Crystal record: ZrPtNi2Pd2 (Imm2)

ZrPtNi2Pd2 was derived from ZrPtNi4 (F-43m) by replacing 50% of the Ni by Pd in an ordered pattern.

Method
Our DFT code relaxed the cell in r2SCAN, with our DFT code's soft PAW datasets, plane waves to 500 eV, Gaussian smearing of 0.1 eV. A copy was also relaxed with the hybrid HSE06 (our DFT code), PBEsol (our DFT code) and the machine-learned potential SevenNet-l3i5.

Computing times, on virtual CPUs of a shared AMD EPYC server
Method | k-points | One run
r2SCAN (our DFT code) | 10×10×10 | 3.6 min on 1 CPU
PBEsol (our DFT code) | 10×10×10 | 2.1 min on 1 CPU
TM (VASP) | 10×10×10 | not given
r2SCAN (our DFT code, second run) | 10×10×10 | 2.1 min on 1 CPU
HISS (our DFT code) | 8×8×8 | 93 s on 6 CPUs
HSE06 (our DFT code) | 8×8×8 | 85 s on 6 CPUs
SevenNet-l3i5 | n/a | under 1 s on 1 CPU
One run is the wall time to compute the 6-atom cell from scratch, at fixed geometry with those k-points, plus any analysis of its bands, orbitals and charges, which differs between methods.

The properties listed below are for a state with no moment on Ni. HSE06 tends to make a metal's bands too wide and its moments too large, so a GGA is often nearer to measurement. The density of states is a broadened average over interpolated bands, and can be 20% or more from the value at the Fermi level itself.

Properties
Property | r2SCAN | HSE06 | PBEsol | SevenNet-l3i5
Formation energy (eV/atom) | −0.458 | −0.484 | −0.466 | −0.440
Volume per atom (Å³) | 14.44 | 14.37 | 14.19 | 15.04
Bulk modulus (GPa) | 206 | 203 | 214 | n/a
Density of states within 0.4 eV of E_F (states/eV per atom) | 0.86 | 0.52 | 0.97 | n/a
Shear modulus (GPa) | 83 | 81 | 89 | n/a
Debye temperature from elasticity (K) | 362 | 357 | 374 | n/a

It has no band gap in r2SCAN. It has none in HISS or HSE06 either.

Stability
At 0 K, PBEsol finds no imaginary vibration at the zone centre, though SevenNet-l3i5 finds it unstable, with imaginary vibration at the zone centre (down to 60i cm⁻¹).

Structure
Orthorhombic, Imm2 (No. 44), with a = 4.852 Å, b = 5.149 Å, c = 6.934 Å
Ni 4c (0.249, 0, 0.377)
Pd 4d (0, 0.249, 0.625)
Zr 2a (0, 0, 0.001)
Pt 2b (0, 1/2, 0.246)